Computed properties of SrCa3Ge4 (Cm)

SrCa3Ge4 was derived from SrGe (Cmcm) by replacing 75% of the Sr by Ca in an ordered pattern.

The geometry is from r2SCAN (500 eV cutoff) under symmetry constraints. Values from PBEsol and the machine-learned potential MACE-MPA-0 follow a separate relaxation.

Computing times, on virtual CPUs of a shared Intel Xeon server
Method | k-points | One run
r2SCAN | 6×6×6 | 4.5 min on 1 CPU
PBEsol | 6×6×6 | 2.2 min on 1 CPU
r2SCAN (second run) | 6×6×6 | 3.4 min on 1 CPU
MACE-MPA-0 | n/a | under 1 s on 1 CPU
One run is the wall time to compute the 8-atom cell from scratch, at fixed geometry with those k-points, plus any analysis of its bands, orbitals and charges, which differs between methods.

The density of states is a broadened average over interpolated bands, and can be 20% or more from the value at the Fermi level itself.

data_SrCa3Ge4
_symmetry_space_group_name_H-M 'Cm'
_symmetry_Int_Tables_number 8
_cell_length_a 9.243
_cell_length_b 8.11
_cell_length_c 5.955
_cell_angle_alpha 90
_cell_angle_beta 112.85
_cell_angle_gamma 90
loop_
_atom_site_label
_atom_site_fract_x
_atom_site_fract_y
_atom_site_fract_z
Ge1 0.4109 0.2483 0.1448
Ge2 0.3344 0 0.8414
Ge3 0.8406 0 0.8567
Ca1 0.0578 0.2501 0.7309
Ca2 0.1919 0 0.2671
Sr1 0.6956 0 0.2833

At 0 K, r2SCAN finds no imaginary vibration at the zone centre. Its r2SCAN energy of mixing from SrGe and CaGe in the Cmcm structure is +12 meV/atom.

Formation energy (eV/atom): r2SCAN gives −0.737, PBEsol gives −0.691, MACE-MPA-0 gives −0.656
Volume per atom (Å³): r2SCAN gives 25.71, PBEsol gives 25.02, MACE-MPA-0 gives 26.05
Bulk modulus (GPa): PBEsol gives 48, MACE-MPA-0 gives 43
Density of states within 0.4 eV of E_F (states/eV per atom): r2SCAN gives 0.37, PBEsol gives 0.43
Shear modulus (GPa): PBEsol gives 34, MACE-MPA-0 gives 30
Debye temperature from elasticity (K): PBEsol gives 322, MACE-MPA-0 gives 307

It has no band gap in r2SCAN, and the states at the Fermi level are mainly Ge p and Ca d.